Sn2Ge3Se2Te3 (Cm)

The starting structure is that of GeTe (R3m), with 2/5 of the Te replaced by Se and 2/5 of the Ge replaced by Sn in one ordered arrangement.

How was it computed?
We optimised the atoms and lattice with plane-wave PBEsol in GPAW, keeping the symmetry. For comparison we relaxed it with the machine-learned potential SevenNet-0.

Computing times, on virtual CPUs of a shared server
Method | k-points | One run
PBEsol (GPAW) | 6×4×6 | 5.4 min on 6 CPUs
HSE06 (VASP) | 3×2×3 | not given
SevenNet-0 | n/a | under 1 s on 1 CPU
One run is the wall time to compute the 10-atom cell from scratch, at fixed geometry with those k-points, plus any analysis of its bands, orbitals and charges, which differs between methods.

Where are the atoms?
The crystal is monoclinic (Cm). Its primitive cell in fractional coordinates:
a, b, c = 4.172, 6.006, 11.206 Å; α, β, γ = 106.05°, 100.73°, 90°
Ge 0.7966 0.8138 0.5931
Ge 0.6065 0.595 0.213
Ge 0.4043 0.3795 0.8086
Se 0.3957 0.9445 0.7915
Se 0.2131 0.7342 0.4262
Sn 0.9893 0.9968 0.9786
Sn 0.2037 0.1928 0.4074
Te 0.8153 0.3506 0.6306
Te 0.6017 0.114 0.2033
Te 0.0159 0.5258 0.0317

Sn has 2 Se at 2.82 to 3.20 and 4 Te at 3.00 to 3.16 Å.

What is known of its stability?
At 0 K, SevenNet-0 finds no imaginary vibration in a supercell of 80 atoms.

What does the calculation predict?
Formation energy (eV/atom): PBEsol gives −0.206, SevenNet-0 gives −0.240
Volume per atom (Å³): PBEsol gives 26.47, SevenNet-0 gives 29.06
Bulk modulus (GPa): SevenNet-0 gives 23

It has no band gap in PBEsol.